Mn2AsCl (P-6m2)

The starting structure is that of MnTe (P6_3/mmc), with Te replaced by equal parts of As and Cl in one ordered arrangement.

How was it computed?
Structure relaxed by PBE in our DFT code. Also run on that structure: the hybrid HSE06 (our DFT code). Relaxed separately: the machine-learned potential MACE-MPA-0.

Computing times, on virtual CPUs of a shared Intel Xeon (Granite Rapids) server
Method | k-points | One run
PBE (our DFT code) | 11×11×6 | 2.6 min on 1 CPU
r2SCAN+rVV10 (VASP) | 11×11×6 | not given
HSE06 (our DFT code) | 6×6×3 | 2.8 min on 1 CPU
MACE-MPA-0 | n/a | under 1 s on 1 CPU
One run is the wall time to compute the 4-atom cell from scratch, at fixed geometry with those k-points, plus any analysis of its bands, orbitals and charges, which differs between methods.

A machine-learned potential finds that this structure, once disturbed, distorts and gains at least 63 meV per atom. The formation energy's elemental references include antiferromagnetic fcc Mn. Bulk Mn2AsCl was computed with one antiparallel order, which can lower its symmetry. At its relaxed geometry under PBE, the parallel order ends about 135 meV per magnetic atom higher, and no other order was tried.

Where are the atoms?
The crystal is hexagonal (P-6m2). Its primitive cell in POSCAR format:
Mn2AsCl
1.0
3.7347 0 0
-1.8673 3.2343 0
0 0 6.4075
Cl Mn As
1 2 1
Direct
0.3333 0.6667 0.5
0.6667 0.3333 0.7891
0.6667 0.3333 0.2109
0 0 0

What does the calculation predict?
Property | Method and value
Band gap (eV) | PBE gives 0.61, HSE06 gives 1.52
Formation energy (eV/atom) | PBE gives −0.249, MACE-MPA-0 gives −0.278
Volume per atom (Å³) | PBE gives 19.35, MACE-MPA-0 gives 19.25
Harmonic-mean electron mass (m_e) | PBE gives 1.656
Harmonic-mean hole mass (m_e) | PBE gives 0.84

In PBE the gap is indirect; the valence edge is mainly Mn d; the conduction edge is mainly Mn d. Local-orbital LDA in the program CP2K disagrees on the harmonic-mean electron mass, giving 2.209 m_e.

What is known of its stability?
At 0 K, MACE-MPA-0 finds it unstable, with imaginary vibration at the zone centre (down to 47i cm⁻¹).